Relaxed structures: Ru3Pt5

The amount of Ag in Ru3Pt5 was varied, by putting it in place of one Ru atom (site 2 of 2) in cells of 32 and 16 atoms. In each cell the atoms and the lattice relaxed.

Ru3Pt5 (P4/mmm), relaxed in HSE06:
{"group": "P4/mmm", "cell": {"a": 2.711, "c": 15.674}, "sites": [["Pt", "1b", 0, 0, 0.5], ["Pt", "2g", 0, 0, 0.2561], ["Pt", "2h", 0.5, 0.5, 0.1199], ["Ru", "1a", 0, 0, 0], ["Ru", "2h", 0.5, 0.5, 0.3749]]}

Ru3Pt5 (P4/mmm), relaxed in HISS:
{"group": "P4/mmm", "cell": {"a": 2.701, "c": 15.661}, "sites": [["Pt", "1b", 0, 0, 0.5], ["Pt", "2g", 0, 0, 0.256], ["Pt", "2h", 0.5, 0.5, 0.1198], ["Ru", "1a", 0, 0, 0], ["Ru", "2h", 0.5, 0.5, 0.3745]]}

Ag substituting for Ru (site 2 of 2) in Ru3Pt5 (P4/mmm), 8.33% Ag, relaxed in r2SCAN:
{"group": "I4mm", "cell": {"a": 5.474, "c": 31.396}, "sites": [["Ag", "2a", 0, 0, 0.4393], ["Pt", "2a", 0, 0, 0.19], ["Pt", "2a", 0, 0, 0.3101], ["Pt", "2a", 0, 0, 0.6898], ["Pt", "2a", 0, 0, 0.8086], ["Pt", "4b", 0, 0.5, 0.1898], ["Pt", "4b", 0, 0.5, 0.3096], ["Pt", "8c", 0.246, 0.246, 0.0014], ["Pt", "8c", 0.2475, 0.2475, 0.8765], ["Pt", "8c", 0.25, 0.25, 0.1224], ["Ru", "2a", 0, 0, 0.0631], ["Ru", "2a", 0, 0, 0.5621], ["Ru", "2a", 0, 0, 0.9372], ["Ru", "4b", 0, 0.5, 0.0628], ["Ru", "4b", 0, 0.5, 0.4374], ["Ru", "8c", 0.2495, 0.2495, 0.2499]]}

Ag substituting for Ru (site 2 of 2) in Ru3Pt5 (P4/mmm), 8.33% Ag, relaxed in PBEsol:
{"group": "I4mm", "cell": {"a": 5.448, "c": 31.183}, "sites": [["Ag", "2a", 0, 0, 0.4391], ["Pt", "2a", 0, 0, 0.1898], ["Pt", "2a", 0, 0, 0.3101], ["Pt", "2a", 0, 0, 0.6896], ["Pt", "2a", 0, 0, 0.8089], ["Pt", "4b", 0, 0.5, 0.1897], ["Pt", "4b", 0, 0.5, 0.3098], ["Pt", "8c", 0.2462, 0.2462, 0.0014], ["Pt", "8c", 0.2475, 0.2475, 0.8764], ["Pt", "8c", 0.25, 0.25, 0.1225], ["Ru", "2a", 0, 0, 0.0629], ["Ru", "2a", 0, 0, 0.5621], ["Ru", "2a", 0, 0, 0.9373], ["Ru", "4b", 0, 0.5, 0.0627], ["Ru", "4b", 0, 0.5, 0.4376], ["Ru", "8c", 0.2496, 0.2496, 0.2499]]}

Ag substituting for Ru (site 2 of 2) in Ru3Pt5 (P4/mmm), 16.7% Ag, relaxed in r2SCAN:
16
Lattice="-2.7401 2.7401 0 -2.7401 -2.7401 0 2.7401 0 15.7675" pbc="T T T"
Pt -1.37 -1.37 1.856
Pt -1.37 1.37 1.861
Pt -2.74 0 3.945
Pt 0 0 3.945
Ru -1.37 1.37 5.901
Ag -1.37 -1.37 5.956
Pt -2.74 0 7.969
Pt 0 0 7.969
Ru -1.37 -1.37 9.866
Ru -1.37 1.37 9.883
Pt -2.74 0 11.75
Pt 0 0 11.75
Pt -1.37 -1.37 13.872
Pt -1.37 1.37 13.873
Ru -2.74 0 15.757
Ru 0 0 15.757

Ag substituting for Ru (site 2 of 2) in Ru3Pt5 (P4/mmm), 16.7% Ag, relaxed in PBEsol:
16
Lattice="-2.7264 2.7264 0 -2.7264 -2.7264 0 2.7264 0 15.658" pbc="T T T"
Pt -1.363 -1.363 1.85
Pt -1.363 1.363 1.855
Pt -2.726 0 3.916
Pt 0 0 3.916
Ag -1.363 -1.363 5.911
Ru -1.363 1.363 5.866
Pt -2.726 0 7.91
Pt 0 0 7.91
Ru -1.363 -1.363 9.796
Ru -1.363 1.363 9.81
Pt -2.726 0 11.672
Pt 0 0 11.672
Pt -1.363 -1.363 13.77
Pt -1.363 1.363 13.773
Ru -2.726 0 15.648
Ru 0 0 15.648

Ag substituting for Ru (site 2 of 2) in Ru3Pt5 (P4/mmm), 16.7% Ag, relaxed in HSE06:
16
Lattice="-2.7249 2.7249 0 -2.7249 -2.7249 0 2.7249 0 15.7598" pbc="T T T"
Pt -1.362 -1.362 1.845
Pt -1.362 1.362 1.848
Pt -2.725 0 3.953
Pt 0 0 3.953
Ru -1.362 1.362 5.869
Ag -1.362 -1.362 5.964
Pt -2.725 0 7.966
Pt 0 0 7.966
Ru -1.362 -1.362 9.86
Ru -1.362 1.362 9.89
Pt -2.725 0 11.738
Pt 0 0 11.738
Pt -1.362 -1.362 13.878
Pt -1.362 1.362 13.871
Ru -2.725 0 15.749
Ru 0 0 15.749

Ag substituting for Ru (site 2 of 2) in Ru3Pt5 (P4/mmm), 16.7% Ag, relaxed in HISS:
16
Lattice="-2.7176 2.7176 0 -2.7176 -2.7176 0 2.7176 0 15.7212" pbc="T T T"
Pt -1.359 -1.359 1.844
Pt -1.359 1.359 1.838
Pt -2.718 0 3.941
Pt 0 0 3.941
Ru -1.359 1.359 5.849
Ag -1.359 -1.359 5.951
Pt -2.718 0 7.947
Pt 0 0 7.947
Ru -1.359 -1.359 9.829
Ru -1.359 1.359 9.87
Pt -2.718 0 11.715
Pt 0 0 11.715
Pt -1.359 -1.359 13.846
Pt -1.359 1.359 13.838
Ru -2.718 0 15.709
Ru 0 0 15.709
